Computed properties of La2Ir3Pd4 (Fmmm)

La2Ir3Pd4 was derived from La2Pt3Pd4 (Fmmm) by replacing Pt by Ir.

How was it computed?
Our DFT code relaxed the cell in r2SCAN, with our DFT code's soft PAW datasets, plane waves to 500 eV, Gaussian smearing of 0.1 eV. That geometry also served for the hybrid HSE06 (our DFT code). A copy was also relaxed with PBEsol (our DFT code) and the machine-learned potential MACE-MPA-0.

Computing times, on virtual CPUs of a shared AMD EPYC server
Method | k-points | One run
r2SCAN (our DFT code) | 8×8×8 | 2.2 min on 1 CPU
r2SCAN (VASP) | 8×8×8 | not given
PBEsol (our DFT code) | 8×8×8 | 81 s on 1 CPU
r2SCAN (our DFT code, second run) | 8×8×8 | 97 s on 1 CPU
r2SCAN-L (VASP) | 8×8×8 | not given
HSE06 (our DFT code) | 8×8×8 | 87 s on 16 CPUs
MACE-MPA-0 | n/a | under 1 s on 1 CPU
One run is the wall time to compute the 9-atom cell from scratch, at fixed geometry with those k-points, plus any analysis of its bands, orbitals and charges, which differs between methods.

A machine-learned potential finds that this structure, once disturbed, distorts and gains at least 28 meV per atom. HSE06 tends to make a metal's bands too wide and its moments too large, so a GGA is often nearer to measurement. The density of states is a broadened average over interpolated bands, and can be 20% or more from the value at the Fermi level itself.

Where are the atoms?
Orthorhombic, Fmmm (No. 69), with a = 5.253 Å, b = 9.313 Å, c = 13.700 Å
Pd 16m (0, 0.175, 0.1663)
La 8i (0, 0, 0.3678)
Ir 4a (0, 0, 0), 8e (1/4, 1/4, 0)

What does the calculation predict?
Formation energy (eV/atom): r2SCAN gives −0.576, PBEsol gives −0.505, MACE-MPA-0 gives −0.561
Volume per atom (Å³): r2SCAN gives 18.61, PBEsol gives 18.11, MACE-MPA-0 gives 19.03
Density of states at E_F (states/eV per atom): r2SCAN gives 0.78, HSE06 gives 0.35, PBEsol gives 0.83
Highest phonon at Γ (cm⁻¹): PBEsol gives 230, MACE-MPA-0 gives 177

It has no band gap in r2SCAN, and the states at the Fermi level are mainly Ir d and Pd d. It has none in HSE06 either.

What is known of its stability?
At 0 K, PBEsol finds it unstable against strain.